Relaxed structures: ZrSiC2

A uniaxial stress strained ZrSiC2 along [001]. Positive strain is tensile. Indices refer to the conventional cell of the ordered crystal (Cm). The atoms and the rest of the lattice relaxed, so that the only stress is the imposed one.

ZrSiC2 (Cm), relaxed in PBE (VASP):
{"group": "Cm", "cell": {"a": 27.214, "b": 3.249, "c": 5.562, "beta": 90.17}, "sites": [["C", "2a", 0.0081, 0, 0.0558], ["C", "2a", 0.01, 0.5, 0.561], ["C", "2a", 0.1009, 0, 0.3863], ["C", "2a", 0.1193, 0.5, 0.8996], ["C", "2a", 0.2035, 0, 0.5604], ["C", "2a", 0.212, 0.5, 0.0298], ["C", "2a", 0.2982, 0.5, 0.3933], ["C", "2a", 0.3008, 0, 0.888], ["C", "2a", 0.3956, 0, 0.2289], ["C", "2a", 0.397, 0.5, 0.7253], ["Si", "2a", 0.1824, 0.5, 0.7257], ["Si", "2a", 0.273, 0, 0.5562], ["Si", "2a", 0.278, 0.5, 0.0556], ["Si", "2a", 0.3671, 0.5, 0.3959], ["Si", "2a", 0.3684, 0, 0.8914], ["Zr", "2a", 0.0645, 0.5, 0.2134], ["Zr", "2a", 0.0699, 0, 0.7244], ["Zr", "2a", 0.1688, 0, 0.1759], ["Zr", "2a", 0.4662, 0, 0.8891], ["Zr", "2a", 0.4662, 0.5, 0.3942]]}

ZrSiC2 (Cm), -1% uniaxial strain along [001], relaxed in PBE (VASP):
{"group": "Cm", "cell": {"a": 27.253, "b": 3.256, "c": 5.506, "beta": 90.1}, "sites": [["C", "2a", 0.008, 0, 0.0566], ["C", "2a", 0.01, 0.5, 0.5617], ["C", "2a", 0.101, 0, 0.3856], ["C", "2a", 0.1195, 0.5, 0.8982], ["C", "2a", 0.2037, 0, 0.558], ["C", "2a", 0.2122, 0.5, 0.0289], ["C", "2a", 0.2983, 0.5, 0.3934], ["C", "2a", 0.3009, 0, 0.8878], ["C", "2a", 0.3955, 0, 0.2297], ["C", "2a", 0.397, 0.5, 0.7264], ["Si", "2a", 0.1824, 0.5, 0.723], ["Si", "2a", 0.2731, 0, 0.5555], ["Si", "2a", 0.278, 0.5, 0.0551], ["Si", "2a", 0.3671, 0.5, 0.3966], ["Si", "2a", 0.3684, 0, 0.8921], ["Zr", "2a", 0.0644, 0.5, 0.2142], ["Zr", "2a", 0.0698, 0, 0.7256], ["Zr", "2a", 0.1687, 0, 0.1733], ["Zr", "2a", 0.466, 0, 0.8917], ["Zr", "2a", 0.4661, 0.5, 0.3967]]}

ZrSiC2 (Cm), -2% uniaxial strain along [001], relaxed in PBE (VASP):
{"group": "Cm", "cell": {"a": 27.292, "b": 3.264, "c": 5.451, "beta": 90.04}, "sites": [["C", "2a", 0.008, 0, 0.0573], ["C", "2a", 0.01, 0.5, 0.5623], ["C", "2a", 0.1011, 0, 0.3845], ["C", "2a", 0.1197, 0.5, 0.8964], ["C", "2a", 0.2039, 0, 0.5558], ["C", "2a", 0.2123, 0.5, 0.028], ["C", "2a", 0.2984, 0.5, 0.3937], ["C", "2a", 0.3009, 0, 0.8878], ["C", "2a", 0.3955, 0, 0.2309], ["C", "2a", 0.397, 0.5, 0.7279], ["Si", "2a", 0.1824, 0.5, 0.7201], ["Si", "2a", 0.2732, 0, 0.5549], ["Si", "2a", 0.278, 0.5, 0.0545], ["Si", "2a", 0.367, 0.5, 0.3975], ["Si", "2a", 0.3683, 0, 0.8931], ["Zr", "2a", 0.0643, 0.5, 0.2148], ["Zr", "2a", 0.0696, 0, 0.7265], ["Zr", "2a", 0.1687, 0, 0.1706], ["Zr", "2a", 0.4657, 0, 0.8942], ["Zr", "2a", 0.4659, 0.5, 0.3991]]}

ZrSiC2 (Cm), -3% uniaxial strain along [001], relaxed in PBE (VASP):
{"group": "Cm", "cell": {"a": 27.332, "b": 3.272, "c": 5.395, "beta": 90.03}, "sites": [["C", "2a", 0.0079, 0, 0.9421], ["C", "2a", 0.0101, 0.5, 0.4372], ["C", "2a", 0.1011, 0, 0.6172], ["C", "2a", 0.1198, 0.5, 0.1057], ["C", "2a", 0.2042, 0, 0.4465], ["C", "2a", 0.2125, 0.5, 0.9731], ["C", "2a", 0.2985, 0.5, 0.6057], ["C", "2a", 0.301, 0, 0.1119], ["C", "2a", 0.3954, 0, 0.7673], ["C", "2a", 0.3969, 0.5, 0.2702], ["Si", "2a", 0.1824, 0.5, 0.283], ["Si", "2a", 0.2733, 0, 0.4455], ["Si", "2a", 0.278, 0.5, 0.9459], ["Si", "2a", 0.367, 0.5, 0.6013], ["Si", "2a", 0.3682, 0, 0.1056], ["Zr", "2a", 0.0642, 0.5, 0.785], ["Zr", "2a", 0.0695, 0, 0.2727], ["Zr", "2a", 0.1686, 0, 0.8323], ["Zr", "2a", 0.4655, 0, 0.1033], ["Zr", "2a", 0.4658, 0.5, 0.5985]]}

ZrSiC2 (Cm), -3% uniaxial strain along [001], other dimensions held, relaxed in PBE (VASP):
{"group": "Cm", "cell": {"a": 27.214, "b": 3.249, "c": 5.395, "beta": 90.17}, "sites": [["C", "2a", 0.0081, 0, 0.0584], ["C", "2a", 0.0103, 0.5, 0.5632], ["C", "2a", 0.1016, 0, 0.3856], ["C", "2a", 0.1199, 0.5, 0.8959], ["C", "2a", 0.204, 0, 0.5529], ["C", "2a", 0.2125, 0.5, 0.0253], ["C", "2a", 0.2984, 0.5, 0.394], ["C", "2a", 0.301, 0, 0.8877], ["C", "2a", 0.3955, 0, 0.233], ["C", "2a", 0.397, 0.5, 0.73], ["Si", "2a", 0.1822, 0.5, 0.716], ["Si", "2a", 0.2731, 0, 0.5541], ["Si", "2a", 0.2781, 0.5, 0.0537], ["Si", "2a", 0.3669, 0.5, 0.3989], ["Si", "2a", 0.3682, 0, 0.8944], ["Zr", "2a", 0.0643, 0.5, 0.2161], ["Zr", "2a", 0.0693, 0, 0.7281], ["Zr", "2a", 0.1686, 0, 0.1672], ["Zr", "2a", 0.4655, 0, 0.8953], ["Zr", "2a", 0.4656, 0.5, 0.4001]]}
